Relaxed structures: NaAuTe

In NaAuTe, every Na atom was replaced by K or Rb. Each began in the structure of NaAuTe, and the atoms and the lattice relaxed within its symmetry.

NaAuTe (P63/mmc), relaxed in PBEsol (VASP):
{"group": "P6_3/mmc", "cell": {"a": 4.63, "c": 8.413}, "sites": [["Au", "2c", "1/3", "2/3", 0.25], ["Na", "2a", 0, 0, 0], ["Te", "2d", "1/3", "2/3", 0.75]]}

NaAuTe (P63/mmc), relaxed in LDA (GPAW):
{"group": "P6_3/mmc", "cell": {"a": 4.589, "c": 8.134}, "sites": [["Au", "2c", "1/3", "2/3", 0.25], ["Na", "2a", 0, 0, 0], ["Te", "2d", "1/3", "2/3", 0.75]]}

RbAuTe (P63/mmc), relaxed in LDA (GPAW):
{"group": "P6_3/mmc", "cell": {"a": 4.637, "c": 10.075}, "sites": [["Au", "2c", "1/3", "2/3", 0.25], ["Rb", "2a", 0, 0, 0], ["Te", "2d", "1/3", "2/3", 0.75]]}
